Relaxed structures: Co3NiCu3Zn

In Co3NiCu3Zn, every Zn atom was replaced by Ag, In or Hg. Each began in the structure of Co3NiCu3Zn, and the atoms and the lattice relaxed within its symmetry.

Co3NiCu3Hg (P-6m2), held on the lattice of Co3NiCu3Zn, spin-polarized, relaxed in PBEsol (GPAW):
{"group": "P-6m2", "cell": {"a": 4.974, "c": 4.141}, "sites": [["Co", "3j", 0.327, 0.1635, 0], ["Cu", "3k", 0.5076, 0.0152, 0.5], ["Hg", "1c", "1/3", "2/3", 0], ["Ni", "1b", 0, 0, 0.5]]}
